Relaxed structures: TiRhCu2

In TiRhCu2, every Ti atom was replaced by Mo or W. Each began in the structure of TiRhCu2, and the atoms and the lattice relaxed within its symmetry.

TiRhCu2 (P4/mmm), relaxed in SG4 (VASP):
{"group": "P4/mmm", "cell": {"a": 3.614, "c": 3.951}, "sites": [["Cu", "2e", 0, 0.5, 0.5], ["Rh", "1c", 0.5, 0.5, 0], ["Ti", "1a", 0, 0, 0]]}

TiRhCu2 (P4/mmm), relaxed in WC (GPAW):
{"group": "P4/mmm", "cell": {"a": 3.623, "c": 3.968}, "sites": [["Cu", "2e", 0, 0.5, 0.5], ["Rh", "1c", 0.5, 0.5, 0], ["Ti", "1a", 0, 0, 0]]}

TiRhCu2 (P4/mmm), relaxed in SCAN (VASP):
{"group": "P4/mmm", "cell": {"a": 3.62, "c": 3.93}, "sites": [["Cu", "2e", 0, 0.5, 0.5], ["Rh", "1c", 0.5, 0.5, 0], ["Ti", "1a", 0, 0, 0]]}

TiRhCu2 (P4/mmm), relaxed in HSE06 (our DFT code):
{"group": "P4/mmm", "cell": {"a": 3.608, "c": 4.045}, "sites": [["Cu", "2e", 0, 0.5, 0.5], ["Rh", "1c", 0.5, 0.5, 0], ["Ti", "1a", 0, 0, 0]]}

TiRhCu2 (P4/mmm), relaxed in HISS (our DFT code):
{"group": "P4/mmm", "cell": {"a": 3.581, "c": 4.076}, "sites": [["Cu", "2e", 0, 0.5, 0.5], ["Rh", "1c", 0.5, 0.5, 0], ["Ti", "1a", 0, 0, 0]]}

TiRhCu2 (P4/mmm), relaxed in LDA (SIESTA):
{"group": "P4/mmm", "cell": {"a": 3.553, "c": 3.955}, "sites": [["Cu", "2e", 0, 0.5, 0.5], ["Rh", "1c", 0.5, 0.5, 0], ["Ti", "1a", 0, 0, 0]]}

MoRhCu2 (P4/mmm), relaxed in PBEsol (our DFT code):
{"group": "P4/mmm", "cell": {"a": 3.671, "c": 3.865}, "sites": [["Cu", "2e", 0, 0.5, 0.5], ["Mo", "1a", 0, 0, 0], ["Rh", "1c", 0.5, 0.5, 0]]}

MoRhCu2 (P4/mmm), relaxed in SG4 (VASP):
{"group": "P4/mmm", "cell": {"a": 3.666, "c": 3.889}, "sites": [["Cu", "2e", 0, 0.5, 0.5], ["Mo", "1a", 0, 0, 0], ["Rh", "1c", 0.5, 0.5, 0]]}

MoRhCu2 (P4/mmm), relaxed in WC (GPAW):
{"group": "P4/mmm", "cell": {"a": 3.687, "c": 3.884}, "sites": [["Cu", "2e", 0, 0.5, 0.5], ["Mo", "1a", 0, 0, 0], ["Rh", "1c", 0.5, 0.5, 0]]}

MoRhCu2 (P4/mmm), relaxed in SCAN (VASP):
{"group": "P4/mmm", "cell": {"a": 3.656, "c": 3.918}, "sites": [["Cu", "2e", 0, 0.5, 0.5], ["Mo", "1a", 0, 0, 0], ["Rh", "1c", 0.5, 0.5, 0]]}

MoRhCu2 (P4/mmm), relaxed in HSE06 (our DFT code) (doubtful: it relaxed to a cell whose proportions differ from the given one's by over 8%):
{"group": "P4/mmm", "cell": {"a": 3.579, "c": 4.197}, "sites": [["Cu", "2e", 0, 0.5, 0.5], ["Mo", "1a", 0, 0, 0], ["Rh", "1c", 0.5, 0.5, 0]]}

MoRhCu2 (P4/mmm), relaxed in HISS (our DFT code) (doubtful: it relaxed to a cell whose proportions differ from the given one's by over 8%):
{"group": "P4/mmm", "cell": {"a": 3.55, "c": 4.274}, "sites": [["Cu", "2e", 0, 0.5, 0.5], ["Mo", "1a", 0, 0, 0], ["Rh", "1c", 0.5, 0.5, 0]]}

MoRhCu2 (P4/mmm), relaxed in LDA (SIESTA):
{"group": "P4/mmm", "cell": {"a": 3.645, "c": 3.829}, "sites": [["Cu", "2e", 0, 0.5, 0.5], ["Mo", "1a", 0, 0, 0], ["Rh", "1c", 0.5, 0.5, 0]]}

WRhCu2 (P4/mmm), relaxed in PBEsol (our DFT code):
{"group": "P4/mmm", "cell": {"a": 3.699, "c": 3.824}, "sites": [["Cu", "2e", 0, 0.5, 0.5], ["Rh", "1c", 0.5, 0.5, 0], ["W", "1a", 0, 0, 0]]}

WRhCu2 (P4/mmm), relaxed in SG4 (VASP):
{"group": "P4/mmm", "cell": {"a": 3.691, "c": 3.856}, "sites": [["Cu", "2e", 0, 0.5, 0.5], ["Rh", "1c", 0.5, 0.5, 0], ["W", "1a", 0, 0, 0]]}

WRhCu2 (P4/mmm), relaxed in WC (GPAW):
{"group": "P4/mmm", "cell": {"a": 3.709, "c": 3.854}, "sites": [["Cu", "2e", 0, 0.5, 0.5], ["Rh", "1c", 0.5, 0.5, 0], ["W", "1a", 0, 0, 0]]}

WRhCu2 (P4/mmm), relaxed in SCAN (VASP):
{"group": "P4/mmm", "cell": {"a": 3.643, "c": 3.927}, "sites": [["Cu", "2e", 0, 0.5, 0.5], ["Rh", "1c", 0.5, 0.5, 0], ["W", "1a", 0, 0, 0]]}

WRhCu2 (P4/mmm), relaxed in HSE06 (our DFT code):
{"group": "P4/mmm", "cell": {"a": 3.638, "c": 4.052}, "sites": [["Cu", "2e", 0, 0.5, 0.5], ["Rh", "1c", 0.5, 0.5, 0], ["W", "1a", 0, 0, 0]]}

WRhCu2 (P4/mmm), relaxed in HISS (our DFT code) (doubtful: it relaxed to a cell whose proportions differ from the given one's by over 8%):
{"group": "P4/mmm", "cell": {"a": 3.597, "c": 4.142}, "sites": [["Cu", "2e", 0, 0.5, 0.5], ["Rh", "1c", 0.5, 0.5, 0], ["W", "1a", 0, 0, 0]]}

WRhCu2 (P4/mmm), relaxed in LDA (SIESTA):
{"group": "P4/mmm", "cell": {"a": 3.67, "c": 3.797}, "sites": [["Cu", "2e", 0, 0.5, 0.5], ["Rh", "1c", 0.5, 0.5, 0], ["W", "1a", 0, 0, 0]]}

MoRhCu2 (P4/mmm), held on the lattice of TiRhCu2, relaxed in r2SCAN (our DFT code):
{"group": "P4/mmm", "cell": {"a": 3.614, "c": 3.997}, "sites": [["Cu", "2e", 0, 0.5, 0.5], ["Mo", "1a", 0, 0, 0], ["Rh", "1c", 0.5, 0.5, 0]]}

MoRhCu2 (P4/mmm), held on the lattice of TiRhCu2, relaxed in PBEsol (our DFT code):
{"group": "P4/mmm", "cell": {"a": 3.608, "c": 3.948}, "sites": [["Cu", "2e", 0, 0.5, 0.5], ["Mo", "1a", 0, 0, 0], ["Rh", "1c", 0.5, 0.5, 0]]}

MoRhCu2 (P4/mmm), held on the lattice of TiRhCu2, relaxed in SG4 (VASP):
{"group": "P4/mmm", "cell": {"a": 3.613, "c": 3.951}, "sites": [["Cu", "2e", 0, 0.5, 0.5], ["Mo", "1a", 0, 0, 0], ["Rh", "1c", 0.5, 0.5, 0]]}

MoRhCu2 (P4/mmm), held on the lattice of TiRhCu2, relaxed in WC (GPAW):
{"group": "P4/mmm", "cell": {"a": 3.623, "c": 3.968}, "sites": [["Cu", "2e", 0, 0.5, 0.5], ["Mo", "1a", 0, 0, 0], ["Rh", "1c", 0.5, 0.5, 0]]}

MoRhCu2 (P4/mmm), held on the lattice of TiRhCu2, relaxed in SCAN (VASP):
{"group": "P4/mmm", "cell": {"a": 3.619, "c": 3.93}, "sites": [["Cu", "2e", 0, 0.5, 0.5], ["Mo", "1a", 0, 0, 0], ["Rh", "1c", 0.5, 0.5, 0]]}

MoRhCu2 (P4/mmm), held on the lattice of TiRhCu2, relaxed in HSE06 (our DFT code):
{"group": "P4/mmm", "cell": {"a": 3.608, "c": 4.044}, "sites": [["Cu", "2e", 0, 0.5, 0.5], ["Mo", "1a", 0, 0, 0], ["Rh", "1c", 0.5, 0.5, 0]]}

MoRhCu2 (P4/mmm), held on the lattice of TiRhCu2, relaxed in HISS (our DFT code):
{"group": "P4/mmm", "cell": {"a": 3.581, "c": 4.076}, "sites": [["Cu", "2e", 0, 0.5, 0.5], ["Mo", "1a", 0, 0, 0], ["Rh", "1c", 0.5, 0.5, 0]]}

MoRhCu2 (P4/mmm), held on the lattice of TiRhCu2, relaxed in LDA (SIESTA):
{"group": "P4/mmm", "cell": {"a": 3.553, "c": 3.955}, "sites": [["Cu", "2e", 0, 0.5, 0.5], ["Mo", "1a", 0, 0, 0], ["Rh", "1c", 0.5, 0.5, 0]]}
